Relaxed structures: Sc4SnN2S

In Sc4SnN2S, every Sc atom was replaced by Y or Lu. Each began in the structure of Sc4SnN2S, and the atoms and the lattice relaxed within its symmetry.

Sc4SnN2S (P-6m2), relaxed in AM05 (VASP):
{"group": "P-6m2", "cell": {"a": 3.295, "c": 13.027}, "sites": [["N", "2h", "1/3", "2/3", 0.2741], ["S", "1b", 0, 0, 0.5], ["Sc", "2g", 0, 0, 0.185], ["Sc", "2i", "2/3", "1/3", 0.3661], ["Sn", "1e", "2/3", "1/3", 0]]}

Sc4SnN2S (P-6m2), relaxed in vdW-DF2 (VASP):
{"group": "P-6m2", "cell": {"a": 3.406, "c": 13.295}, "sites": [["N", "2h", "1/3", "2/3", 0.2741], ["S", "1b", 0, 0, 0.5], ["Sc", "2g", 0, 0, 0.1847], ["Sc", "2i", "2/3", "1/3", 0.3654], ["Sn", "1e", "2/3", "1/3", 0]]}

Sc4SnN2S (P-6m2), relaxed in r2SCAN+SOC (our DFT code):
{"group": "P-6m2", "cell": {"a": 3.329, "c": 13.056}, "sites": [["N", "2h", "1/3", "2/3", 0.2742], ["S", "1b", 0, 0, 0.5], ["Sc", "2g", 0, 0, 0.1841], ["Sc", "2i", "2/3", "1/3", 0.3655], ["Sn", "1e", "2/3", "1/3", 0]]}

Sc4SnN2S (P-6m2), relaxed in HSE06 (our DFT code):
{"group": "P-6m2", "cell": {"a": 3.317, "c": 13.04}, "sites": [["N", "2h", "1/3", "2/3", 0.2745], ["S", "1b", 0, 0, 0.5], ["Sc", "2g", 0, 0, 0.1838], ["Sc", "2i", "2/3", "1/3", 0.3652], ["Sn", "1e", "2/3", "1/3", 0]]}

Sc4SnN2S (P-6m2), relaxed in HSEsol (our DFT code):
{"group": "P-6m2", "cell": {"a": 3.289, "c": 12.945}, "sites": [["N", "2h", "1/3", "2/3", 0.2742], ["S", "1b", 0, 0, 0.5], ["Sc", "2g", 0, 0, 0.1836], ["Sc", "2i", "2/3", "1/3", 0.3653], ["Sn", "1e", "2/3", "1/3", 0]]}

Y4SnN2S (P-6m2), relaxed in AM05 (VASP):
{"group": "P-6m2", "cell": {"a": 3.532, "c": 13.92}, "sites": [["N", "2h", "1/3", "2/3", 0.273], ["S", "1b", 0, 0, 0.5], ["Sn", "1e", "2/3", "1/3", 0], ["Y", "2g", 0, 0, 0.1797], ["Y", "2i", "2/3", "1/3", 0.3664]]}

Y4SnN2S (P-6m2), relaxed in vdW-DF2 (VASP):
{"group": "P-6m2", "cell": {"a": 3.66, "c": 14.2}, "sites": [["N", "2h", "1/3", "2/3", 0.2736], ["S", "1b", 0, 0, 0.5], ["Sn", "1e", "2/3", "1/3", 0], ["Y", "2g", 0, 0, 0.1781], ["Y", "2i", "2/3", "1/3", 0.3653]]}

Y4SnN2S (P-6m2), relaxed in HSEsol (our DFT code):
{"group": "P-6m2", "cell": {"a": 3.532, "c": 13.863}, "sites": [["N", "2h", "1/3", "2/3", 0.2731], ["S", "1b", 0, 0, 0.5], ["Sn", "1e", "2/3", "1/3", 0], ["Y", "2g", 0, 0, 0.1786], ["Y", "2i", "2/3", "1/3", 0.3656]]}

Lu4SnN2S (P-6m2), relaxed in PBEsol (our DFT code):
{"group": "P-6m2", "cell": {"a": 3.43, "c": 13.486}, "sites": [["Lu", "2g", 0, 0, 0.1799], ["Lu", "2i", "2/3", "1/3", 0.3662], ["N", "2h", "1/3", "2/3", 0.2728], ["S", "1b", 0, 0, 0.5], ["Sn", "1e", "2/3", "1/3", 0]]}

Lu4SnN2S (P-6m2), relaxed in AM05 (VASP):
{"group": "P-6m2", "cell": {"a": 3.434, "c": 13.518}, "sites": [["Lu", "2g", 0, 0, 0.18], ["Lu", "2i", "2/3", "1/3", 0.3661], ["N", "2h", "1/3", "2/3", 0.2731], ["S", "1b", 0, 0, 0.5], ["Sn", "1e", "2/3", "1/3", 0]]}

Lu4SnN2S (P-6m2), relaxed in vdW-DF2 (VASP):
{"group": "P-6m2", "cell": {"a": 3.569, "c": 13.845}, "sites": [["Lu", "2g", 0, 0, 0.1784], ["Lu", "2i", "2/3", "1/3", 0.3647], ["N", "2h", "1/3", "2/3", 0.2738], ["S", "1b", 0, 0, 0.5], ["Sn", "1e", "2/3", "1/3", 0]]}

Lu4SnN2S (P-6m2), relaxed in r2SCAN+SOC (our DFT code):
{"group": "P-6m2", "cell": {"a": 3.465, "c": 13.514}, "sites": [["Lu", "2g", 0, 0, 0.1788], ["Lu", "2i", "2/3", "1/3", 0.3653], ["N", "2h", "1/3", "2/3", 0.2734], ["S", "1b", 0, 0, 0.5], ["Sn", "1e", "2/3", "1/3", 0]]}

Lu4SnN2S (P-6m2), relaxed in HSE06 (our DFT code):
{"group": "P-6m2", "cell": {"a": 3.476, "c": 13.609}, "sites": [["Lu", "2g", 0, 0, 0.1789], ["Lu", "2i", "2/3", "1/3", 0.3653], ["N", "2h", "1/3", "2/3", 0.2736], ["S", "1b", 0, 0, 0.5], ["Sn", "1e", "2/3", "1/3", 0]]}

Lu4SnN2S (P-6m2), relaxed in HSEsol (our DFT code):
{"group": "P-6m2", "cell": {"a": 3.443, "c": 13.499}, "sites": [["Lu", "2g", 0, 0, 0.1789], ["Lu", "2i", "2/3", "1/3", 0.3654], ["N", "2h", "1/3", "2/3", 0.2733], ["S", "1b", 0, 0, 0.5], ["Sn", "1e", "2/3", "1/3", 0]]}

Lu4SnN2S (P-6m2), held on the lattice of Sc4SnN2S, relaxed in r2SCAN (our DFT code):
{"group": "P-6m2", "cell": {"a": 3.329, "c": 13.058}, "sites": [["Lu", "2g", 0, 0, 0.176], ["Lu", "2i", "2/3", "1/3", 0.3655], ["N", "2h", "1/3", "2/3", 0.2712], ["S", "1b", 0, 0, 0.5], ["Sn", "1e", "2/3", "1/3", 0]]}

Lu4SnN2S (P-6m2), held on the lattice of Sc4SnN2S, relaxed in PBEsol (our DFT code):
{"group": "P-6m2", "cell": {"a": 3.292, "c": 12.998}, "sites": [["Lu", "2g", 0, 0, 0.1764], ["Lu", "2i", "2/3", "1/3", 0.366], ["N", "2h", "1/3", "2/3", 0.2706], ["S", "1b", 0, 0, 0.5], ["Sn", "1e", "2/3", "1/3", 0]]}

Lu4SnN2S (P-6m2), held on the lattice of Sc4SnN2S, relaxed in AM05 (VASP):
{"group": "P-6m2", "cell": {"a": 3.295, "c": 13.026}, "sites": [["Lu", "2g", 0, 0, 0.1765], ["Lu", "2i", "2/3", "1/3", 0.366], ["N", "2h", "1/3", "2/3", 0.2708], ["S", "1b", 0, 0, 0.5], ["Sn", "1e", "2/3", "1/3", 0]]}

Lu4SnN2S (P-6m2), held on the lattice of Sc4SnN2S, relaxed in vdW-DF2 (VASP):
{"group": "P-6m2", "cell": {"a": 3.406, "c": 13.295}, "sites": [["Lu", "2g", 0, 0, 0.1749], ["Lu", "2i", "2/3", "1/3", 0.3649], ["N", "2h", "1/3", "2/3", 0.2711], ["S", "1b", 0, 0, 0.5], ["Sn", "1e", "2/3", "1/3", 0]]}

Lu4SnN2S (P-6m2), held on the lattice of Sc4SnN2S, relaxed in r2SCAN+SOC (our DFT code):
{"group": "P-6m2", "cell": {"a": 3.329, "c": 13.055}, "sites": [["Lu", "2g", 0, 0, 0.176], ["Lu", "2i", "2/3", "1/3", 0.3654], ["N", "2h", "1/3", "2/3", 0.2712], ["S", "1b", 0, 0, 0.5], ["Sn", "1e", "2/3", "1/3", 0]]}

Lu4SnN2S (P-6m2), held on the lattice of Sc4SnN2S, relaxed in HSE06 (our DFT code):
{"group": "P-6m2", "cell": {"a": 3.317, "c": 13.04}, "sites": [["Lu", "2g", 0, 0, 0.1754], ["Lu", "2i", "2/3", "1/3", 0.3652], ["N", "2h", "1/3", "2/3", 0.2711], ["S", "1b", 0, 0, 0.5], ["Sn", "1e", "2/3", "1/3", 0]]}

Lu4SnN2S (P-6m2), held on the lattice of Sc4SnN2S, relaxed in HSEsol (our DFT code):
{"group": "P-6m2", "cell": {"a": 3.29, "c": 12.946}, "sites": [["Lu", "2g", 0, 0, 0.1755], ["Lu", "2i", "2/3", "1/3", 0.3653], ["N", "2h", "1/3", "2/3", 0.2708], ["S", "1b", 0, 0, 0.5], ["Sn", "1e", "2/3", "1/3", 0]]}
